Relaxed structures: CuPt4

In CuPt4, a fraction x of the Cu atoms was replaced by Mn. Every composition used one cell of 10 atoms with 2 of these sites, and the atoms and the lattice relaxed.

MnCuPt8 (P4/m), spin-polarized, not the ground state, relaxed in PBEsol:
{"group": "P4/m", "cell": {"a": 6.121, "c": 3.88}, "sites": [["Cu", "1d", 0.5, 0.5, 0.5], ["Mn", "1a", 0, 0, 0], ["Pt", "4j", 0.2016, 0.6061, 0], ["Pt", "4k", 0.1021, 0.2991, 0.5]]}
